Orthorhombic Al3In3P2Bi3Sb from first principles

This crystal was derived from In6P2As3Sb (Pmm2; itself made from In2PAs by substitution) by replacing 50% of the In by Al in an ordered pattern, then replacing As by Bi.

How was it computed?
The geometry is from r2SCAN (VASP, 520 eV cutoff) under symmetry constraints. Values from PBEsol (VASP), the machine-learned potential PET-OMAD-S and OFR2 (VASP) follow a separate relaxation.

Computing times, on virtual CPUs of a shared Intel Xeon server
Method | k-points | One run
r2SCAN (VASP) | 7×2×5 | not given
r2SCAN (GPAW) | 7×2×5 | 16 min on 8 CPUs
PBEsol (VASP) | 7×2×5 | not given
MS2 (VASP) | 7×2×5 | not given
OFR2 (VASP) | 7×2×5 | not given
HSE06 (VASP) | 4×1×3 | not given
HSEsol (VASP) | 4×1×3 | not given
PET-OMAD-S | n/a | under 1 s on 1 CPU
One run is the wall time to compute the 12-atom cell from scratch, at fixed geometry with those k-points, plus any analysis of its bands, orbitals and charges, which differs between methods.

The formation energy's elemental references include orthorhombic P. OFR2 is an orbital-free form of r2SCAN, made for metals, which takes the density's Laplacian in place of the kinetic energy density.

Where are the atoms?
data_Al3In3P2Bi3Sb
_symmetry_space_group_name_H-M 'Pmm2'
_symmetry_Int_Tables_number 25
_cell_length_a 4.346
_cell_length_b 13.299
_cell_length_c 6.243
_cell_angle_alpha 90
_cell_angle_beta 90
_cell_angle_gamma 90
loop_
_atom_site_label
_atom_site_fract_x
_atom_site_fract_y
_atom_site_fract_z
P1 0 0.1596 0.5196
Bi1 0.5 0 0.9791
Bi2 0.5 0.3244 0.9796
Al1 0.5 0.1625 0.7127
In1 0 0 0.2775
In2 0 0.3165 0.2745
Al2 0.5 0.5 0.7582
Sb1 0 0.5 0.5121

What does the calculation predict?
Property | r2SCAN | PBEsol | PET-OMAD-S | OFR2
Formation energy (eV/atom) | −0.162 | −0.029 | −0.035 | −0.122
Volume per atom (Å³) | 30.07 | 29.75 | 29.70 | 29.63
Bulk modulus (GPa) | n/a | n/a | 48 | n/a

It has no band gap in r2SCAN.

What is known of its stability?
At 0 K, PET-OMAD-S finds no imaginary vibration in a supercell of 48 atoms.